Relaxed structures: CoAl2

In CoAl2, every Al atom was replaced by Mg, Ti or Ge. Each began in the structure of CoAl2, and the atoms and the lattice relaxed within its symmetry.

CoTi2 (P-3m1), unstable to distortion according to a learned potential, relaxed in PBE (VASP):
{"group": "P-3m1", "cell": {"a": 2.886, "c": 6.115}, "sites": [["Co", "1a", 0, 0, 0], ["Ti", "2d", "1/3", "2/3", 0.3105]]}

CoGe2 (P-3m1), spin-polarized, relaxed in PBE (VASP):
{"group": "P-3m1", "cell": {"a": 3.032, "c": 5.609}, "sites": [["Co", "1a", 0, 0, 0], ["Ge", "2d", "1/3", "2/3", 0.2985]]}

CoMg2 (P-3m1), held on the lattice of CoAl2, spin-polarized, relaxed in PBE (VASP):
{"group": "P-3m1", "cell": {"a": 2.784, "c": 6.117}, "sites": [["Co", "1a", 0, 0, 0], ["Mg", "2d", "1/3", "2/3", 0.3064]]}
